Crystal record: YCo2BGe (I4mm)

The starting structure is a calculated one from the Open Quantum Materials Database.

How was it computed?
Structure relaxed by r2SCAN in our DFT code. Also run on that structure: the hybrid HSE06 (our DFT code). Relaxed separately: PBEsol (our DFT code) and the machine-learned potential MACE-MPA-0.

Computing times, on virtual CPUs of a shared AMD EPYC server
Method | k-points | One run
r2SCAN (our DFT code) | 10×10×10 | 50 s on 1 CPU
r2SCAN (VASP) | 10×10×10 | not given
PBEsol (our DFT code) | 10×10×10 | 30 s on 1 CPU
r2SCAN+rVV10 (our DFT code) | 10×10×10 | 29 s on 1 CPU
HSE06 (our DFT code) | 10×10×10 | 1.8 min on 8 CPUs
HSE12 (our DFT code) | 10×10×10 | 43 s on 8 CPUs
MACE-MPA-0 | n/a | under 1 s on 1 CPU
One run is the wall time to compute the 5-atom cell from scratch, at fixed geometry with those k-points, plus any analysis of its bands, orbitals and charges, which differs between methods.

The properties listed below are for a state with no moment on Co. HSE06 tends to make a metal's bands too wide and its moments too large, so a GGA is often nearer to measurement. The density of states is a broadened average over interpolated bands, and can be 20% or more from the value at the Fermi level itself.

Where are the atoms?
The crystal is tetragonal (I4mm). Its primitive cell in JSON:
{"lattice_angstrom": [[0.0, -3.716, 0.0], [-3.716, 0.0, 0.0], [1.858, -1.858, -4.8757]], "species": ["B", "Co", "Co", "Ge", "Y"], "fractional": [[0.6372, 0.3628, 0.7255], [0.7242, 0.7758, 0.5516], [0.2242, 0.2758, 0.5516], [0.3637, 0.6363, 0.2726], [0.0006, 0.9994, 0.9988]]}

What is known of its stability?
At 0 K, PBEsol finds no imaginary vibration at the zone centre.

What does the calculation predict?
Property | Method and value
Formation energy (eV/atom) | r2SCAN gives −0.493, PBEsol gives −0.608, MACE-MPA-0 gives −0.516
Volume per atom (Å³) | r2SCAN gives 13.47, PBEsol gives 13.08, MACE-MPA-0 gives 13.73
Bulk modulus (GPa) | PBEsol gives 145, MACE-MPA-0 gives 118
Density of states at E_F (states/eV per atom) | r2SCAN gives 0.45, HSE06 gives 0.33, PBEsol gives 0.47
Shear modulus (GPa) | PBEsol gives 99, MACE-MPA-0 gives 71
Debye temperature from elasticity (K) | PBEsol gives 512, MACE-MPA-0 gives 439
Highest phonon at Γ (cm⁻¹) | PBEsol gives 506, MACE-MPA-0 gives 447

It has no band gap in r2SCAN. It has none in HSE06 or HSE12 either.